Tetragonal LaCo4Ni6Ge2 from first principles

The starting structure is that of ErNi10Si2 (P4/nmm), with the Ni on one of its sites replaced by Co, Er replaced by La, and Si replaced by Ge.

Method
VASP relaxed the atoms and the lattice in PBE, with PBE PAW potentials (Co, Ni_pv, Ge_d, La), a 520 eV cutoff, Gaussian smearing of 0.1 eV and 3×3×6 k-points along the computed cell's own vectors. The spins are collinear and spin–orbit coupling is left out, so no moment has an orbital part. An atom's moment is the part within a sphere round it, so the atoms' moments needn't add up to the cell's. In a test, such moments on V to Ni lay typically 0.2 to 0.4 μB from measured ordered moments. In a test, a search of spin orders like the one below ended with antiparallel spins for three in four known antiferromagnets, and with parallel ones for seven in eight ferromagnets.

Computing times, on virtual CPUs of a shared Intel Xeon server
Method | k-points | Work | Runs | Total CPU time
PBE (VASP) | 3×3×6 | 1 cell of 26 atoms, relaxed | 4 | 4.7 h
A total includes any relaxation, mostly from another method's geometry, and further runs for band edges, spin states, other properties or references, whose cells and meshes can differ.

The PBE formation energy is against the pure elements, each relaxed by the same method, and has no fitted corrections. In a test on known compounds, such values lay typically 0.05 eV per atom from measured enthalpies, and over 0.18 in one case of ten. It doesn't show whether the crystal is stable against other compounds.

Results
Property | Method and value
Net spin moment of the 26-atom cell | PBE gives 13.88 μB
Formation energy | PBE gives −0.203 eV/atom
Volume | PBE gives 13.01 Å³ per atom

In PBE the state given has parallel spins, and no gap or one of under 0.1 eV. Its spins started with sizes of 2.5 μB on Co and 1.5 μB on Ni. The crystal was first relaxed from a start with parallel spins, and two other patterns of signs were then tried at that geometry. The first state is the one given. The nearest other had antiparallel spins that cancel, and lay 7 meV per atom of Co above it. So small a difference leaves the true order open. The relaxation kept the symmetry of the atoms and their starting spins. Any distortions of under 0.02 Å were then averaged out.

Structure
The crystal is tetragonal, P4/nmm (No. 129, origin choice 1), with a = 8.467 Å, c = 4.719 Å. These and the sites are of the conventional cell, and the computed one has 26 atoms.

Element | Site | Position | Spin moment in PBE (μB)
Co | 8i | 0, 0.1349, 0.2122 | 1.56
Ni | 4d | 1/4, 1/4, 0 | 0.23
Ni | 8i | 0.2669, 0, 0.2735 | 0.18
Ge | 4e | 1/4, 1/4, 1/2 | −0.03
La | 2c | 0, 1/2, 0.2083 | −0.09